Relaxed structures: V5Cr3

In V5Cr3, every V atom was replaced by Ti, Nb, Mo or Ta. Each began in the structure of V5Cr3, and the atoms and the lattice relaxed within its symmetry.

Ti5Cr3 (P4/mmm), relaxed in PBEsol (VASP):
{"group": "P4/mmm", "cell": {"a": 3.034, "c": 12.414}, "sites": [["Cr", "1b", 0, 0, 0.5], ["Cr", "2h", 0.5, 0.5, 0.1255], ["Ti", "1a", 0, 0, 0], ["Ti", "2g", 0, 0, 0.2311], ["Ti", "2h", 0.5, 0.5, 0.3869]]}

Nb5Cr3 (P4/mmm), relaxed in PBEsol (VASP):
{"group": "P4/mmm", "cell": {"a": 3.092, "c": 12.641}, "sites": [["Cr", "1b", 0, 0, 0.5], ["Cr", "2h", 0.5, 0.5, 0.1228], ["Nb", "1a", 0, 0, 0], ["Nb", "2g", 0, 0, 0.2385], ["Nb", "2h", 0.5, 0.5, 0.3811]]}

Mo5Cr3 (P4/mmm), relaxed in PBEsol (VASP):
{"group": "P4/mmm", "cell": {"a": 3.026, "c": 12.091}, "sites": [["Cr", "1b", 0, 0, 0.5], ["Cr", "2h", 0.5, 0.5, 0.1225], ["Mo", "1a", 0, 0, 0], ["Mo", "2g", 0, 0, 0.2446], ["Mo", "2h", 0.5, 0.5, 0.3775]]}

Ti5Cr3 (P4/mmm), held on the lattice of V5Cr3, relaxed in r2SCAN (VASP):
{"group": "P4/mmm", "cell": {"a": 2.911, "c": 11.731}, "sites": [["Cr", "1b", 0, 0, 0.5], ["Cr", "2h", 0.5, 0.5, 0.1263], ["Ti", "1a", 0, 0, 0], ["Ti", "2g", 0, 0, 0.2358], ["Ti", "2h", 0.5, 0.5, 0.3845]]}

Ti5Cr3 (P4/mmm), held on the lattice of V5Cr3, relaxed in PBEsol (VASP):
{"group": "P4/mmm", "cell": {"a": 2.892, "c": 11.629}, "sites": [["Cr", "1b", 0, 0, 0.5], ["Cr", "2h", 0.5, 0.5, 0.1262], ["Ti", "1a", 0, 0, 0], ["Ti", "2g", 0, 0, 0.2373], ["Ti", "2h", 0.5, 0.5, 0.3836]]}
